NbNi3Si4 (R3)

NbNi3Si4 was derived from MoCo3Si4 (R3; itself made from CoSi by substitution) by replacing Mo by Nb, then replacing Co by Ni.

We optimised the atoms and lattice with plane-wave r2SCAN in our DFT code, keeping the symmetry. We then ran RPA@r2SCAN (VASP) on the result. For comparison we relaxed it with PBEsol (our DFT code).

Computing times, on virtual CPUs of a shared AMD EPYC server
Method | k-points | One run
r2SCAN (our DFT code) | 8×8×8 | 78 s on 1 CPU
PBEsol (our DFT code) | 8×8×8 | 62 s on 1 CPU
TM (VASP) | 8×8×8 | not given
r2SCAN (our DFT code, second run) | 8×8×8 | 51 s on 1 CPU
RPA@r2SCAN (VASP) | n/a | not given
PBEsol+DMFT (w2dynamics) | 8×8×8 | not given
One run is the wall time to compute the 8-atom cell from scratch, at fixed geometry with those k-points, plus any analysis of its bands, orbitals and charges, which differs between methods. The RPA's time for a cell covers about twenty starts of its program, on the primitive cell and several k-meshes, which count as one run. DMFT's k-points and times are for primitive cells, which can have fewer atoms, and one run covers its bands and all the iterations of its loop.

The properties listed below are for a state with no moment on Ni. The RPA's numerical error is about 5 meV per atom in a crystal with a clear gap and 15 in one without, or at times three times that, so it doesn't resolve smaller differences. Its formation energies count from magnetic elements whose own energies can be 0.1 to 0.2 eV per atom off. The density of states is a broadened average over interpolated bands, and can be 20% or more from the value at the Fermi level itself.

The crystal is trigonal (R3). Its primitive cell in extended XYZ format, in Å:
8
Lattice="3.2126 1.8548 2.8186 -3.2126 1.8548 2.8186 0 -3.7096 2.8186" pbc="T T T"
Si -0.573 -1.404 3.283
Si -0.929 1.198 3.283
Si 1.502 0.205 3.283
Si 0 0 7.077
Ni 0.651 1.355 5.245
Ni 0.848 -1.241 5.245
Ni -1.499 -0.113 5.245
Nb 0 0 1.162

Property | Method and value
Formation energy (eV/atom) | r2SCAN gives −0.300, PBEsol gives −0.431, RPA@r2SCAN gives −0.249
Volume per atom (Å³) | r2SCAN gives 12.60, PBEsol gives 12.49
Bulk modulus (GPa) | PBEsol gives 175
Density of states at E_F (states/eV per atom) | r2SCAN gives 0.47, PBEsol gives 0.50
Shear modulus (GPa) | PBEsol gives 61
Debye temperature from elasticity (K) | PBEsol gives 446

It has no band gap in r2SCAN, and the states at the Fermi level are mainly Ni d, Nb d and Si p. The tight-binding model GFN1-xTB has no result, as it failed a test of convergence. Dynamical mean-field theory (PBEsol+DMFT in w2dynamics; U = 3 eV and J = 0.48 eV on Nb d; U = 8.5 eV and J = 0.93 eV on Ni d) describes the paramagnet at 600 K. Such results depend on U and J. The paramagnet is a Fermi liquid. It has a mass enhancement of 1.1 and no large unscreened d moment.

At 0 K, r2SCAN finds no imaginary vibration at the zone centre.